Relaxed structures: Th2Cu

One point defect at a time was put into Th2Cu: Cu-on-Th antisite; Cu interstitial. The perfect cell has 24 atoms. Its lattice was held, and the atoms relaxed.

A neutral Cu-on-Th antisite in Th2Cu (I4/mcm), 24-atom cell, relaxed in r2SCAN:
{"group": "Imm2", "cell": {"a": 10.346, "b": 11.42, "c": 10.346}, "sites": [["Cu", "2b", 0, 0.5, 0.338], ["Cu", "8e", 0.24, 0.3865, 0.2556], ["Cu", "8e", 0.2493, 0.3729, 0.7467], ["Th", "2a", 0, 0, 0.3399], ["Th", "2a", 0, 0, 0.6645], ["Th", "2b", 0, 0.5, 0.6416], ["Th", "4c", 0.161, 0.5, 0.9948], ["Th", "4c", 0.162, 0, 0.001], ["Th", "4d", 0, 0.2479, 0.8371], ["Th", "4d", 0, 0.2616, 0.1685], ["Th", "8e", 0.1618, 0.2458, 0.501]]}

A neutral Cu-on-Th antisite in Th2Cu (I4/mcm), 24-atom cell, relaxed in PBEsol:
{"group": "Imm2", "cell": {"a": 10.199, "b": 11.248, "c": 10.199}, "sites": [["Cu", "2b", 0, 0.5, 0.3303], ["Cu", "8e", 0.2398, 0.3849, 0.2555], ["Cu", "8e", 0.2489, 0.3733, 0.7481], ["Th", "2a", 0, 0, 0.3406], ["Th", "2a", 0, 0, 0.6641], ["Th", "2b", 0, 0.5, 0.6387], ["Th", "4c", 0.1614, 0.5, 0.9961], ["Th", "4c", 0.1627, 0, 0.0013], ["Th", "4d", 0, 0.2478, 0.8379], ["Th", "4d", 0, 0.26, 0.1675], ["Th", "8e", 0.1614, 0.2469, 0.5017]]}

A neutral Cu interstitial in Th2Cu (I4/mcm), 24-atom cell, relaxed in r2SCAN:
25
Lattice="0 7.3157 -5.7098 0 7.3157 5.7098 7.3157 0 -5.7098" pbc="T T T"
Cu 7.306 7.278 -9.9
Th 6.244 9.844 -8.583
Cu 7.306 7.278 -7.265
Th 6.192 4.81 -5.755
Th 4.83 8.356 -5.826
Th 2.484 6.046 -5.746
Th 6.192 12.125 -5.701
Cu 7.289 7.481 -4.673
Cu 3.893 10.842 -4.667
Cu 3.699 3.564 -4.234
Th 2.501 1.191 -2.873
Th 1.156 4.741 -2.873
Th 4.776 6.011 -2.873
Th 2.548 8.155 -2.873
Th 6.129 9.629 -2.873
Cu 2.432 10.855 -2.873
Th 4.746 13.27 -2.873
Cu 3.699 3.564 -1.512
Cu 7.289 7.481 -1.073
Cu 3.893 10.842 -1.079
Th 1.268 9.842 -0.116
Th 2.484 6.046 0
Th 1.268 2.526 0.08
Th 4.83 8.356 0.08
Th 0.722 5.482 2.837

A neutral Cu interstitial in Th2Cu (I4/mcm), 24-atom cell, relaxed in PBEsol:
25
Lattice="0 7.2115 -5.6241 0 7.2115 5.6241 7.2115 0 -5.6241" pbc="T T T"
Cu 7.188 7.171 -9.758
Th 6.18 9.712 -8.454
Cu 7.188 7.171 -7.149
Th 6.127 4.755 -5.657
Th 2.451 5.96 -5.654
Th 4.744 8.252 -5.739
Th 6.127 11.967 -5.627
Cu 7.171 7.381 -4.572
Cu 3.836 10.721 -4.623
Cu 3.654 3.523 -4.149
Th 1.138 4.652 -2.83
Th 4.746 5.947 -2.83
Th 2.497 7.982 -2.83
Th 5.997 9.523 -2.83
Cu 2.402 10.625 -2.83
Th 4.677 13.087 -2.83
Cu 3.654 3.523 -1.511
Cu 7.171 7.381 -1.087
Cu 3.836 10.721 -1.037
Th 1.246 9.687 -0.104
Th 2.451 5.96 -0.005
Th 1.246 2.475 0.069
Th 4.744 8.252 0.079
Th 0.764 5.38 2.794
Th 2.443 8.374 2.794
